Relaxed structures: Sb3N5

A uniaxial stress strained Sb3N5 along [001]. Positive strain is tensile. The atoms and the rest of the lattice relaxed, so that the only stress is the imposed one.

Sb3N5 (Cmcm), -1.2% uniaxial strain along [001], relaxed in PBEsol (VASP):
{"group": "Cmcm", "cell": {"a": 4.035, "b": 10.58, "c": 10.245}, "sites": [["N", "4c", 0, 0.2407, 0.75], ["N", "8f", 0, 0.0498, 0.1135], ["N", "8f", 0, 0.3036, 0.074], ["Sb", "4c", 0, 0.185, 0.25], ["Sb", "8f", 0, 0.1361, 0.5646]]}

Sb3N5 (Cmcm), +1.2% uniaxial strain along [001], relaxed in PBEsol (VASP):
{"group": "Cmcm", "cell": {"a": 3.991, "b": 10.561, "c": 10.494}, "sites": [["N", "4c", 0, 0.2397, 0.75], ["N", "8f", 0, 0.0495, 0.1123], ["N", "8f", 0, 0.3017, 0.0742], ["Sb", "4c", 0, 0.1824, 0.25], ["Sb", "8f", 0, 0.1363, 0.5634]]}

Sb3N5 (Cmcm), +2.4% uniaxial strain along [001], relaxed in PBEsol (VASP):
{"group": "Cmcm", "cell": {"a": 3.969, "b": 10.557, "c": 10.619}, "sites": [["N", "4c", 0, 0.2394, 0.75], ["N", "8f", 0, 0.0494, 0.1118], ["N", "8f", 0, 0.3007, 0.0743], ["Sb", "4c", 0, 0.181, 0.25], ["Sb", "8f", 0, 0.1363, 0.5628]]}

Sb3N5 (Cmcm), +2.4% uniaxial strain along [001], other dimensions held, relaxed in PBEsol (VASP):
{"group": "Cmcm", "cell": {"a": 4.013, "b": 10.57, "c": 10.619}, "sites": [["N", "4c", 0, 0.2399, 0.75], ["N", "8f", 0, 0.0494, 0.1117], ["N", "8f", 0, 0.301, 0.0743], ["Sb", "4c", 0, 0.1813, 0.25], ["Sb", "8f", 0, 0.1367, 0.5628]]}
